Computed properties of As3NbO7 (C2221)

This crystal was modelled from Bi3NbO7 (C2221) by replacing Bi by As.

Method
VASP relaxed the cell in PBEsol, with PBE PAW potentials (O, As, Nb_sv), a 520 eV cutoff, Gaussian smearing of 0.1 eV. That geometry also served for the hybrid HSE06 (VASP) and r2SCAN (VASP). A copy was also relaxed with the machine-learned potential MACE-MPA-0.

Computing times, on virtual CPUs of a shared Intel Xeon server
Method | k-points | One run
PBEsol (VASP) | 6×6×5 | 4.2 min on 4 CPUs
r2SCAN (VASP) | 6×6×5 | 4.2 min on 6 CPUs
HSE06 (VASP) | 3×3×2 | 15 min on 16 CPUs
MACE-MPA-0 | n/a | under 1 s on 1 CPU
One run is the wall time to compute the 22-atom cell from scratch, at fixed geometry with those k-points, plus any analysis of its bands, orbitals and charges, which differs between methods. Semilocal runs correct the energies, forces and stresses of HSE06 (VASP) for a coarse k-mesh, and a single run's time leaves them out.

A machine-learned potential finds that this structure, once disturbed, distorts and gains at least 73 meV per atom. The HSE06 k-mesh is coarse, which can put its gap about 0.05 eV off.

Structure
data_As3NbO7
_symmetry_space_group_name_H-M 'C2221'
_symmetry_Int_Tables_number 20
_cell_length_a 7.17
_cell_length_b 10.964
_cell_length_c 7.222
_cell_angle_alpha 90
_cell_angle_beta 90
_cell_angle_gamma 90
loop_
_atom_site_label
_atom_site_fract_x
_atom_site_fract_y
_atom_site_fract_z
O1 0 0.0759 0.75
O2 0 0.4381 0.25
O3 0 0.1746 0.25
O4 0.3272 0.1319 0.0772
O5 0.2774 0.1078 0.4457
Nb1 0.4867 0 0
As1 0.9587 0 0
As2 0.2406 0.229 0.2698

Properties
Method | Band gap (eV) | Formation energy (eV/atom) | Volume per atom (Å³)
PBEsol | 0.46 | −1.569 | 12.90
HSE06 | 1.15 | n/a | n/a
MACE-MPA-0 | n/a | −1.631 | 14.59
r2SCAN | 0.54 | n/a | n/a

In PBEsol the gap is indirect; the valence edge is mainly O p and As s; the conduction edge is mainly Nb d.

Stability
At 0 K, MACE-MPA-0 finds it unstable, with imaginary vibration at the zone centre (down to 438i cm⁻¹).